Relaxed structures: Rh7Pt2

Films of Rh7Pt2 were cut with (0001) or (10-10) faces. Each has the bulk's composition, and bare surfaces. Indices refer to the conventional cell of the ordered crystal (P-31m). On the cubic axes of the simpler crystal in which Rh and Pt aren't told apart, (0001) is of the type {111} and (10-10) is of the type {110}. The in-plane lattice was held at the bulk's, and all atoms relaxed.

The (10-10) surface of Rh7Pt2 (P-31m), 8.1 Å film, relaxed in r2SCAN (VASP):
18
Lattice="4.6977 0 0 0 6.6518 0 0 0 19.7379" pbc="T T F"
Pt 0 0 6.541
Rh 1.576 2.222 6.627
Rh 3.121 4.43 6.627
Rh 2.349 0 7.79
Rh 3.908 2.236 7.823
Rh 0.789 4.416 7.823
Pt 0 0 9.205
Rh 1.563 2.247 9.175
Rh 3.135 4.404 9.175
Pt 2.349 0 10.532
Rh 3.912 2.247 10.563
Rh 0.786 4.404 10.563
Rh 0 0 11.948
Rh 1.56 2.236 11.915
Rh 3.138 4.416 11.915
Rh 3.925 2.222 13.111
Rh 0.773 4.43 13.111
Pt 2.349 0 13.197

The (10-10) surface of Rh7Pt2 (P-31m), 8.1 Å film, relaxed in PBEsol (Quantum ESPRESSO):
18
Lattice="4.6681 0 0 0 6.609 0 0 0 19.7379" pbc="T T F"
Pt 0 0 6.563
Rh 1.564 2.208 6.639
Rh 3.104 4.401 6.639
Rh 2.334 0 7.804
Rh 3.885 2.22 7.838
Rh 0.783 4.389 7.838
Pt 0 0 9.212
Rh 1.555 2.23 9.186
Rh 3.113 4.379 9.186
Pt 2.334 0 10.525
Rh 3.889 2.23 10.551
Rh 0.779 4.379 10.551
Rh 0 0 11.934
Rh 1.551 2.22 11.9
Rh 3.117 4.389 11.9
Rh 3.898 2.208 13.099
Rh 0.77 4.401 13.099
Pt 2.334 0 13.175
